Relaxed structures: GeSi3

Biaxial strain was applied to GeSi3 in the (001) plane. Positive strain is tensile. The atoms and the rest of the lattice relaxed, so that the only stress is the imposed one.

GeSi3 (Pmmn), -1.5% biaxial strain in the (001) plane, relaxed in r2SCAN (VASP):
{"group": "Pmmn", "origin": 2, "cell": {"a": 3.826, "b": 7.654, "c": 5.544}, "sites": [["Ge", "2a", 0.25, 0.25, 0.6225], ["Si", "2b", 0.25, 0.75, 0.6325], ["Si", "4e", 0.25, 0.5017, 0.8775]]}

GeSi3 (Pmmn), -1.5% biaxial strain in the (001) plane, relaxed in PBEsol (Quantum ESPRESSO):
{"group": "Pmmn", "origin": 2, "cell": {"a": 3.822, "b": 7.648, "c": 5.539}, "sites": [["Ge", "2a", 0.25, 0.25, 0.6224], ["Si", "2b", 0.25, 0.75, 0.6327], ["Si", "4e", 0.25, 0.5016, 0.8775]]}

GeSi3 (Pmmn), -1.5% biaxial strain in the (001) plane, relaxed in LDA (VASP):
{"group": "Pmmn", "origin": 2, "cell": {"a": 3.804, "b": 7.611, "c": 5.513}, "sites": [["Ge", "2a", 0.25, 0.25, 0.6228], ["Si", "2b", 0.25, 0.75, 0.6318], ["Si", "4e", 0.25, 0.5015, 0.8772]]}

GeSi3 (Pmmn), +1.5% biaxial strain in the (001) plane, relaxed in r2SCAN (VASP):
{"group": "Pmmn", "origin": 2, "cell": {"a": 3.942, "b": 7.887, "c": 5.424}, "sites": [["Ge", "2a", 0.25, 0.25, 0.6224], ["Si", "2b", 0.25, 0.75, 0.633], ["Si", "4e", 0.25, 0.5018, 0.8777]]}

GeSi3 (Pmmn), +1.5% biaxial strain in the (001) plane, relaxed in PBEsol (Quantum ESPRESSO):
{"group": "Pmmn", "origin": 2, "cell": {"a": 3.938, "b": 7.881, "c": 5.409}, "sites": [["Ge", "2a", 0.25, 0.25, 0.6223], ["Si", "2b", 0.25, 0.75, 0.6332], ["Si", "4e", 0.25, 0.5017, 0.8777]]}

GeSi3 (Pmmn), +1.5% biaxial strain in the (001) plane, relaxed in LDA (VASP):
{"group": "Pmmn", "origin": 2, "cell": {"a": 3.919, "b": 7.843, "c": 5.382}, "sites": [["Ge", "2a", 0.25, 0.25, 0.6226], ["Si", "2b", 0.25, 0.75, 0.6324], ["Si", "4e", 0.25, 0.5015, 0.8774]]}

GeSi3 (Pmmn), +3% biaxial strain in the (001) plane, relaxed in r2SCAN (VASP):
{"group": "Pmmn", "origin": 2, "cell": {"a": 4.0, "b": 8.004, "c": 5.364}, "sites": [["Ge", "2a", 0.25, 0.25, 0.6221], ["Si", "2b", 0.25, 0.75, 0.6334], ["Si", "4e", 0.25, 0.5018, 0.8778]]}

GeSi3 (Pmmn), +3% biaxial strain in the (001) plane, relaxed in PBEsol (Quantum ESPRESSO):
{"group": "Pmmn", "origin": 2, "cell": {"a": 3.996, "b": 7.997, "c": 5.338}, "sites": [["Ge", "2a", 0.25, 0.25, 0.6223], ["Si", "2b", 0.25, 0.75, 0.6335], ["Si", "4e", 0.25, 0.5018, 0.8778]]}

GeSi3 (Pmmn), +3% biaxial strain in the (001) plane, relaxed in LDA (VASP):
{"group": "Pmmn", "origin": 2, "cell": {"a": 3.977, "b": 7.959, "c": 5.309}, "sites": [["Ge", "2a", 0.25, 0.25, 0.6224], ["Si", "2b", 0.25, 0.75, 0.6327], ["Si", "4e", 0.25, 0.5016, 0.8775]]}

GeSi3 (Pmmn), +3% biaxial strain in the (001) plane, other dimensions held, relaxed in r2SCAN (VASP):
{"group": "Pmmn", "origin": 2, "cell": {"a": 4.0, "b": 8.004, "c": 5.484}, "sites": [["Ge", "2a", 0.25, 0.25, 0.6222], ["Si", "2b", 0.25, 0.75, 0.6333], ["Si", "4e", 0.25, 0.5019, 0.8777]]}

GeSi3 (Pmmn), +3% biaxial strain in the (001) plane, other dimensions held, relaxed in PBEsol (Quantum ESPRESSO):
{"group": "Pmmn", "origin": 2, "cell": {"a": 3.996, "b": 7.997, "c": 5.475}, "sites": [["Ge", "2a", 0.25, 0.25, 0.6222], ["Si", "2b", 0.25, 0.75, 0.6334], ["Si", "4e", 0.25, 0.5018, 0.8777]]}

GeSi3 (Pmmn), +3% biaxial strain in the (001) plane, other dimensions held, relaxed in LDA (VASP):
{"group": "Pmmn", "origin": 2, "cell": {"a": 3.977, "b": 7.959, "c": 5.448}, "sites": [["Ge", "2a", 0.25, 0.25, 0.6225], ["Si", "2b", 0.25, 0.75, 0.6326], ["Si", "4e", 0.25, 0.5016, 0.8775]]}
